Orthorhombic TiV2NbS8 from first principles

This crystal was modelled from TiV2NbO8 (Cmm2; itself made from VO2 by substitution) by replacing O by S.

PBEsol: plane-wave DFT (GPAW), gave the structure

Computing times, on virtual CPUs of a shared server
Method | k-points | One run
PBEsol (GPAW) | 6×6×5 | 4.4 min on 8 CPUs
LAK (VASP) | 6×6×5 | not given
One run is the wall time to compute the 12-atom cell from scratch, at fixed geometry with those k-points, plus any analysis of its bands, orbitals and charges, which differs between methods.

The density of states is a broadened average over interpolated bands, and can be 20% or more from the value at the Fermi level itself. The formation energy's elemental references include the S8 molecule.

The crystal is orthorhombic, Cmm2 (No. 35), with a = 8.178 Å, b = 8.220 Å, c = 6.476 Å. Its sites are S 4d (0.294, 0, 0.995), 4e (0, 0.203, 0.240), 4d (0.301, 0, 0.507), 4e (0, 0.209, 0.758); Ti 2b (0, 1/2, 0.245); V 2a (0, 0, 0.993), 2b (0, 1/2, 0.758); Nb 2a (0, 0, 0.505).

Property | PBEsol
Formation energy (eV/atom) | −0.960
Volume per atom (Å³) | 18.14
Density of states within 0.4 eV of E_F (states/eV per atom) | 0.63

It has no band gap in PBEsol, and the states at the Fermi level are mainly V d and S p.